Relaxed structures: MoB2

In MoB2, one Mo atom in 8 was replaced by Zn or Ga. All runs used one cell of 24 atoms, in which the atoms and the lattice relaxed.

Zn substituting for Mo in MoB2 (R-3m), 1 in 8, relaxed in r2SCAN (our DFT code):
{"group": "R3m", "cell": {"a": 6.017, "c": 21.0}, "sites": [["B", "3a", 0, 0, 0.1693], ["B", "3a", 0, 0, 0.3172], ["B", "3a", 0, 0, 0.6852], ["B", "3a", 0, 0, 0.8316], ["B", "9b", 0.0014, 0.5007, 0.1664], ["B", "9b", 0.1667, 0.3335, 0.0134], ["B", "9b", 0.1684, 0.3368, 0.1654], ["B", "9b", 0.1706, 0.3412, 0.6535], ["Mo", "3a", 0, 0, 0.4243], ["Mo", "9b", 0.0006, 0.5003, 0.5735], ["Mo", "9b", 0.17, 0.34, 0.7563], ["Zn", "3a", 0, 0, 0.587]]}

Zn substituting for Mo in MoB2 (R-3m), 1 in 8, relaxed in PBEsol (our DFT code):
{"group": "R3m", "cell": {"a": 5.992, "c": 20.905}, "sites": [["B", "3a", 0, 0, 0.1684], ["B", "3a", 0, 0, 0.3147], ["B", "3a", 0, 0, 0.683], ["B", "3a", 0, 0, 0.8309], ["B", "9b", 0.0004, 0.5002, 0.3196], ["B", "9b", 0.0032, 0.5016, 0.168], ["B", "9b", 0.0078, 0.5039, 0.6801], ["B", "9b", 0.1674, 0.3349, 0.1669], ["Mo", "3a", 0, 0, 0.5757], ["Mo", "9b", 0.0058, 0.5029, 0.5768], ["Mo", "9b", 0.167, 0.334, 0.7598], ["Zn", "3a", 0, 0, 0.4135]]}

Zn substituting for Mo in MoB2 (R-3m), 1 in 8, relaxed in BEEF-vdW (VASP):
{"group": "R3m", "cell": {"a": 6.025, "c": 21.152}, "sites": [["B", "3a", 0, 0, 0.1826], ["B", "3a", 0, 0, 0.331], ["B", "3a", 0, 0, 0.6684], ["B", "3a", 0, 0, 0.8149], ["B", "9b", 0.0005, 0.5002, 0.82], ["B", "9b", 0.0033, 0.5017, 0.6679], ["B", "9b", 0.0078, 0.5039, 0.1796], ["B", "9b", 0.1674, 0.3347, 0.667], ["Mo", "3a", 0, 0, 0.076], ["Mo", "9b", 0.006, 0.503, 0.0771], ["Mo", "9b", 0.167, 0.3339, 0.2595], ["Zn", "3a", 0, 0, 0.9136]]}

Zn substituting for Mo in MoB2 (R-3m), 1 in 8, relaxed in r2SCAN+SOC (our DFT code):
{"group": "R3m", "cell": {"a": 6.017, "c": 21.001}, "sites": [["B", "3a", 0, 0, 0.1852], ["B", "3a", 0, 0, 0.3316], ["B", "3a", 0, 0, 0.6693], ["B", "3a", 0, 0, 0.8172], ["B", "9b", 0.0014, 0.5007, 0.6664], ["B", "9b", 0.1667, 0.3335, 0.5134], ["B", "9b", 0.1684, 0.3368, 0.6654], ["B", "9b", 0.1706, 0.3412, 0.1535], ["Mo", "3a", 0, 0, 0.9243], ["Mo", "9b", 0.0006, 0.5003, 0.0735], ["Mo", "9b", 0.17, 0.34, 0.2563], ["Zn", "3a", 0, 0, 0.087]]}

Zn substituting for Mo in MoB2 (R-3m), 1 in 8, relaxed in HSE06 (our DFT code):
{"group": "R3m", "cell": {"a": 6.003, "c": 20.828}, "sites": [["B", "3a", 0, 0, 0.1833], ["B", "3a", 0, 0, 0.3298], ["B", "3a", 0, 0, 0.6685], ["B", "3a", 0, 0, 0.8145], ["B", "9b", 0.0032, 0.5016, 0.6681], ["B", "9b", 0.0083, 0.5042, 0.18], ["B", "9b", 0.1667, 0.3334, 0.1528], ["B", "9b", 0.1672, 0.3344, 0.6669], ["Mo", "3a", 0, 0, 0.0754], ["Mo", "9b", 0.008, 0.504, 0.0768], ["Mo", "9b", 0.1671, 0.3342, 0.2602], ["Zn", "3a", 0, 0, 0.9141]]}

Ga substituting for Mo in MoB2 (R-3m), 1 in 8, relaxed in r2SCAN (our DFT code):
{"group": "R3m", "cell": {"a": 6.014, "c": 21.048}, "sites": [["B", "3a", 0, 0, 0.1683], ["B", "3a", 0, 0, 0.3141], ["B", "3a", 0, 0, 0.6827], ["B", "3a", 0, 0, 0.8301], ["B", "9b", 0.0009, 0.5004, 0.3201], ["B", "9b", 0.0046, 0.5023, 0.1683], ["B", "9b", 0.0096, 0.5048, 0.6798], ["B", "9b", 0.1669, 0.3339, 0.1677], ["Ga", "3a", 0, 0, 0.412], ["Mo", "3a", 0, 0, 0.5764], ["Mo", "9b", 0.0081, 0.504, 0.5768], ["Mo", "9b", 0.1668, 0.3336, 0.7595]]}

Ga substituting for Mo in MoB2 (R-3m), 1 in 8, relaxed in PBEsol (our DFT code):
{"group": "R3m", "cell": {"a": 5.991, "c": 20.95}, "sites": [["B", "3a", 0, 0, 0.183], ["B", "3a", 0, 0, 0.3303], ["B", "3a", 0, 0, 0.6683], ["B", "3a", 0, 0, 0.814], ["B", "9b", 0.0012, 0.5006, 0.8197], ["B", "9b", 0.0042, 0.5021, 0.6683], ["B", "9b", 0.0099, 0.5049, 0.18], ["B", "9b", 0.167, 0.3339, 0.6675], ["Ga", "3a", 0, 0, 0.9126], ["Mo", "3a", 0, 0, 0.0763], ["Mo", "9b", 0.0073, 0.5037, 0.0766], ["Mo", "9b", 0.1668, 0.3337, 0.2595]]}

Ga substituting for Mo in MoB2 (R-3m), 1 in 8, relaxed in BEEF-vdW (VASP):
{"group": "R3m", "cell": {"a": 6.022, "c": 21.202}, "sites": [["B", "3a", 0, 0, 0.1825], ["B", "3a", 0, 0, 0.3305], ["B", "3a", 0, 0, 0.6682], ["B", "3a", 0, 0, 0.8143], ["B", "9b", 0.0012, 0.5006, 0.8201], ["B", "9b", 0.0044, 0.5022, 0.6683], ["B", "9b", 0.0094, 0.5047, 0.1796], ["B", "9b", 0.167, 0.334, 0.6676], ["Ga", "3a", 0, 0, 0.9125], ["Mo", "3a", 0, 0, 0.0766], ["Mo", "9b", 0.0075, 0.5037, 0.077], ["Mo", "9b", 0.1667, 0.3335, 0.2592]]}

Ga substituting for Mo in MoB2 (R-3m), 1 in 8, relaxed in r2SCAN+SOC (our DFT code):
{"group": "R3m", "cell": {"a": 6.014, "c": 21.049}, "sites": [["B", "3a", 0, 0, 0.1699], ["B", "3a", 0, 0, 0.3173], ["B", "3a", 0, 0, 0.6859], ["B", "3a", 0, 0, 0.8317], ["B", "9b", 0.0005, 0.5003, 0.1657], ["B", "9b", 0.1671, 0.3342, 0.0133], ["B", "9b", 0.169, 0.3379, 0.165], ["B", "9b", 0.1714, 0.3429, 0.6536], ["Ga", "3a", 0, 0, 0.588], ["Mo", "3a", 0, 0, 0.4236], ["Mo", "9b", 0.0002, 0.5001, 0.5738], ["Mo", "9b", 0.1707, 0.3414, 0.7565]]}

Ga substituting for Mo in MoB2 (R-3m), 1 in 8, relaxed in HSE06 (our DFT code):
{"group": "R3m", "cell": {"a": 5.998, "c": 20.872}, "sites": [["B", "3a", 0, 0, 0.1832], ["B", "3a", 0, 0, 0.3294], ["B", "3a", 0, 0, 0.6682], ["B", "3a", 0, 0, 0.814], ["B", "9b", 0.0008, 0.5004, 0.8196], ["B", "9b", 0.0042, 0.5021, 0.6685], ["B", "9b", 0.0103, 0.5051, 0.18], ["B", "9b", 0.1668, 0.3335, 0.6677], ["Ga", "3a", 0, 0, 0.9128], ["Mo", "3a", 0, 0, 0.0761], ["Mo", "9b", 0.0085, 0.5043, 0.0766], ["Mo", "9b", 0.1669, 0.3338, 0.2598]]}
